Relaxed structures: ZrMo2Se4Te2

Biaxial strain was applied to ZrMo2Se4Te2 in the (010) plane. Positive strain is tensile. Indices refer to the conventional cell of the ordered crystal (Cm). The atoms and the rest of the lattice relaxed, so that the only stress is the imposed one.

ZrMo2Se4Te2 (Cm), relaxed in r2SCAN+rVV10:
{"group": "Cm", "cell": {"a": 13.715, "b": 3.449, "c": 10.525, "beta": 120.75}, "sites": [["Mo", "2a", 0.1047, 0, 0.2108], ["Mo", "2a", 0.4559, 0, 0.8992], ["Se", "2a", 0.0088, 0, 0.7629], ["Se", "2a", 0.1635, 0.5, 0.0857], ["Se", "2a", 0.2953, 0.5, 0.8156], ["Se", "2a", 0.3248, 0, 0.3973], ["Te", "2a", 0.0935, 0, 0.4721], ["Te", "2a", 0.4316, 0, 0.1371], ["Zr", "2a", 0.2871, 0.5, 0.553]]}

ZrMo2Se4Te2 (Cm), relaxed in rVV10:
{"group": "Cm", "cell": {"a": 13.718, "b": 3.491, "c": 10.619, "beta": 120.1}, "sites": [["Mo", "2a", 0.1056, 0, 0.2125], ["Mo", "2a", 0.4545, 0, 0.8966], ["Se", "2a", 0.0111, 0, 0.7615], ["Se", "2a", 0.1642, 0.5, 0.0846], ["Se", "2a", 0.2924, 0.5, 0.815], ["Se", "2a", 0.327, 0, 0.3977], ["Te", "2a", 0.0924, 0, 0.4741], ["Te", "2a", 0.4296, 0, 0.1369], ["Zr", "2a", 0.2886, 0.5, 0.5548]]}

ZrMo2Se4Te2 (Cm), -1.5% biaxial strain in the (010) plane, relaxed in r2SCAN+rVV10:
{"group": "Cm", "cell": {"a": 13.509, "b": 3.512, "c": 10.366, "beta": 120.78}, "sites": [["Mo", "2a", 0.0417, 0.5, 0.0963], ["Mo", "2a", 0.3972, 0.5, 0.7939], ["Se", "2a", 0.1749, 0.5, 0.6036], ["Se", "2a", 0.2052, 0, 0.1825], ["Se", "2a", 0.3324, 0, 0.914], ["Se", "2a", 0.4911, 0.5, 0.2372], ["Te", "2a", 0.0696, 0.5, 0.8594], ["Te", "2a", 0.4061, 0.5, 0.5286], ["Zr", "2a", 0.2165, 0, 0.4508]]}

ZrMo2Se4Te2 (Cm), -1.5% biaxial strain in the (010) plane, relaxed in rVV10:
{"group": "Cm", "cell": {"a": 13.511, "b": 3.549, "c": 10.459, "beta": 120.1}, "sites": [["Mo", "2a", 0.1035, 0, 0.2077], ["Mo", "2a", 0.457, 0, 0.9008], ["Se", "2a", 0.0114, 0, 0.7613], ["Se", "2a", 0.1683, 0.5, 0.0847], ["Se", "2a", 0.2921, 0.5, 0.817], ["Se", "2a", 0.3272, 0, 0.3968], ["Te", "2a", 0.0924, 0, 0.4739], ["Te", "2a", 0.428, 0, 0.1397], ["Zr", "2a", 0.2854, 0.5, 0.5517]]}

ZrMo2Se4Te2 (Cm), +1.5% biaxial strain in the (010) plane, relaxed in r2SCAN+rVV10:
{"group": "Cm", "cell": {"a": 13.921, "b": 3.425, "c": 10.682, "beta": 120.78}, "sites": [["Mo", "2a", 0.0454, 0.5, 0.1031], ["Mo", "2a", 0.3939, 0.5, 0.7861], ["Se", "2a", 0.1762, 0.5, 0.6017], ["Se", "2a", 0.2036, 0, 0.1859], ["Se", "2a", 0.3397, 0, 0.9137], ["Se", "2a", 0.4925, 0.5, 0.2368], ["Te", "2a", 0.0663, 0.5, 0.8646], ["Te", "2a", 0.4055, 0.5, 0.5286], ["Zr", "2a", 0.2118, 0, 0.4459]]}

ZrMo2Se4Te2 (Cm), +1.5% biaxial strain in the (010) plane, relaxed in rVV10:
{"group": "Cm", "cell": {"a": 13.923, "b": 3.468, "c": 10.777, "beta": 120.1}, "sites": [["Mo", "2a", 0.1064, 0, 0.2145], ["Mo", "2a", 0.4539, 0, 0.8956], ["Se", "2a", 0.0095, 0, 0.7619], ["Se", "2a", 0.1615, 0.5, 0.085], ["Se", "2a", 0.2938, 0.5, 0.814], ["Se", "2a", 0.3255, 0, 0.3981], ["Te", "2a", 0.0937, 0, 0.4732], ["Te", "2a", 0.4315, 0, 0.1357], ["Zr", "2a", 0.2896, 0.5, 0.5558]]}

ZrMo2Se4Te2 (Cm), +3% biaxial strain in the (010) plane, relaxed in r2SCAN+rVV10:
{"group": "Cm", "cell": {"a": 14.127, "b": 3.408, "c": 10.84, "beta": 120.78}, "sites": [["Mo", "2a", 0.1066, 0, 0.2152], ["Mo", "2a", 0.4543, 0, 0.8964], ["Se", "2a", 0.006, 0, 0.7637], ["Se", "2a", 0.1579, 0.5, 0.0867], ["Se", "2a", 0.298, 0.5, 0.8133], ["Se", "2a", 0.322, 0, 0.3987], ["Te", "2a", 0.0959, 0, 0.4702], ["Te", "2a", 0.4357, 0, 0.1344], ["Zr", "2a", 0.289, 0.5, 0.5551]]}

ZrMo2Se4Te2 (Cm), +3% biaxial strain in the (010) plane, relaxed in rVV10:
{"group": "Cm", "cell": {"a": 14.128, "b": 3.451, "c": 10.936, "beta": 120.1}, "sites": [["Mo", "2a", 0.1066, 0, 0.2153], ["Mo", "2a", 0.4537, 0, 0.8955], ["Se", "2a", 0.0079, 0, 0.7623], ["Se", "2a", 0.1592, 0.5, 0.0853], ["Se", "2a", 0.2954, 0.5, 0.8132], ["Se", "2a", 0.3236, 0, 0.3983], ["Te", "2a", 0.0952, 0, 0.4721], ["Te", "2a", 0.4333, 0, 0.1348], ["Zr", "2a", 0.2904, 0.5, 0.5568]]}

ZrMo2Se4Te2 (Cm), +3% biaxial strain in the (010) plane, other dimensions held, relaxed in r2SCAN+rVV10:
{"group": "Cm", "cell": {"a": 14.127, "b": 3.452, "c": 10.84, "beta": 120.78}, "sites": [["Mo", "2a", 0.106, 0, 0.2138], ["Mo", "2a", 0.4545, 0, 0.8968], ["Se", "2a", 0.0058, 0, 0.7644], ["Se", "2a", 0.1577, 0.5, 0.0867], ["Se", "2a", 0.2987, 0.5, 0.814], ["Se", "2a", 0.321, 0, 0.3986], ["Te", "2a", 0.0968, 0, 0.4697], ["Te", "2a", 0.4361, 0, 0.1347], ["Zr", "2a", 0.2888, 0.5, 0.5549]]}

ZrMo2Se4Te2 (Cm), +3% biaxial strain in the (010) plane, other dimensions held, relaxed in rVV10:
{"group": "Cm", "cell": {"a": 14.128, "b": 3.491, "c": 10.936, "beta": 120.1}, "sites": [["Mo", "2a", 0.1062, 0, 0.2144], ["Mo", "2a", 0.4538, 0, 0.8956], ["Se", "2a", 0.0077, 0, 0.7629], ["Se", "2a", 0.159, 0.5, 0.0854], ["Se", "2a", 0.2961, 0.5, 0.8137], ["Se", "2a", 0.3228, 0, 0.3984], ["Te", "2a", 0.0958, 0, 0.4717], ["Te", "2a", 0.4338, 0, 0.135], ["Zr", "2a", 0.2902, 0.5, 0.5565]]}
